Computed properties of LiPO2 (P3m1)

LiPO2 was built from CuSbO2 (P3m1; itself made from BeO by substitution) by replacing Cu by Li, then replacing Sb by P.

We optimised the atoms and lattice with plane-wave PBE+D3(BJ) in our DFT code, keeping the symmetry. We then ran the hybrid HSE06@PBE (GPAW) on the result. For comparison we relaxed it with the machine-learned potential SevenNet-0+D3(BJ).

Computing times, on virtual CPUs of a shared Intel Xeon (Granite Rapids) server
Method | k-points | One run
PBE+D3(BJ) (our DFT code) | 9×9×7 | 19 s on 1 CPU
r2SCAN+D3(BJ) (our DFT code) | 9×9×7 | 11 s on 1 CPU
HSE06@PBE (GPAW) | 5×5×4 | not given
SevenNet-0+D3(BJ) | n/a | under 1 s on 1 CPU
One run is the wall time to compute the 4-atom cell from scratch, at fixed geometry with those k-points, plus any analysis of its bands, orbitals and charges, which differs between methods.

A machine-learned potential finds that this structure, once disturbed, distorts and gains at least 403 meV per atom. The HSE06@PBE k-mesh misses a band edge, which was reached by a step of 0.60 eV along the PBE+D3(BJ) bands. The formation energy's elemental references include orthorhombic P. In PBE+D3(BJ), the conduction edge lies off the points of symmetry and was only roughly located, which at times puts the electron mass 10% or more off.

{"space_group": "P3m1 (No. 156)", "abc_angstrom": [3.489, 3.489, 4.499], "angles": [90, 90, 120], "sites": [["O", "1b", 0.3333, 0.6667, 0.4414], ["O", "1c", 0.6667, 0.3333, 0.8424], ["Li", "1b", 0.3333, 0.6667, 0.9763], ["P", "1c", 0.6667, 0.3333, 0.495]]}

Method | Band gap (eV) | Formation energy (eV/atom) | Volume per atom (Å³) | Harmonic-mean electron mass (m_e)
PBE+D3(BJ) | 1.52 | −1.510 | 11.86 | 1.209
HSE06@PBE | 2.32 | n/a | n/a | n/a
SevenNet-0+D3(BJ) | n/a | −1.592 | 11.80 | n/a

In PBE+D3(BJ) the gap is indirect; the conduction edge is mainly P p and O p.

At 0 K, PBE+D3(BJ) finds it unstable, with imaginary vibration at the zone centre (down to 310i cm⁻¹).